Magnetic moments of Fe4Co8Ga3Si (R-3m)

The starting structure is Materials Project mp-1225352.

VASP relaxed the atoms and the lattice in PBE, with PBE PAW potentials (Si, Fe_pv, Co, Ga_d), a 520 eV cutoff, Gaussian smearing of 0.1 eV and 7×7×7 k-points along the computed cell's own vectors. The spins are collinear and spin–orbit coupling is left out, so no moment has an orbital part. An atom's moment is the part within a sphere round it, so the atoms' moments needn't add up to the cell's. In a test, such moments on V to Ni lay typically 0.2 to 0.4 μB from measured ordered moments. In a test, a search of spin orders like the one below ended with antiparallel spins for three in four known antiferromagnets, and with parallel ones for seven in eight ferromagnets.

Computing times, on virtual CPUs of a shared server
Method | k-points | Work | Runs | Total CPU time
PBE (VASP) | 7×7×7 | 1 cell of 16 atoms, relaxed | 4 | 5.7 h
A total includes any relaxation, mostly from another method's geometry, and further runs for band edges, spin states, other properties or references, whose cells and meshes can differ.

The PBE formation energy is against the pure elements, each relaxed by the same method, and has no fitted corrections. In a test on known compounds, such values lay typically 0.05 eV per atom from measured enthalpies, and over 0.18 in one case of ten. It doesn't show whether the crystal is stable against other compounds.

The crystal is trigonal (R-3m). Its 16-atom cell in extended XYZ format, in Å:
16
Lattice="2.0138 3.488 0 -2.0138 3.488 0 0 -2.3253 13.1687" pbc="T T T"
Si 0 2.325 6.584
Fe 0 2.325 11.514
Fe 0 2.325 1.655
Fe 0 4.651 8.234
Fe 0 0 4.935
Co 0 4.651 10.682
Co 0 4.651 0.828
Co 0 0 7.349
Co 0 2.325 4.203
Co 0 2.325 8.966
Co 0 0 12.341
Co 0 4.651 5.82
Co 0 0 2.487
Ga 0 4.651 3.31
Ga 0 0 0
Ga 0 0 9.859

Spin moments in μB, in the same order of atoms:
PBE: −0.01 2.82 2.82 2.83 2.83 1.28 1.26 1.20 1.26 1.26 1.26 1.20 1.28 −0.05 −0.06 −0.05

Property | Method and value
Net spin moment of the 16-atom cell | PBE gives 20.89 μB
Formation energy | PBE gives −0.272 eV/atom
Volume | PBE gives 11.56 Å³ per atom

In PBE the state given has parallel spins, and no gap or one of under 0.1 eV. Its spins started with sizes of 3 μB on Fe and 2.5 μB on Co. The crystal was first relaxed from a start with parallel spins, and two other patterns of signs were then tried at that geometry. The first state is the one given. The nearest other had antiparallel spins that don't cancel, with a net moment of 0.38 μB for this cell, and lay 72 meV per atom of Co or Fe above it. An order that wasn't tried may lie lower. The relaxation kept the symmetry of the atoms and their starting spins. Any distortions of under 0.02 Å were then averaged out.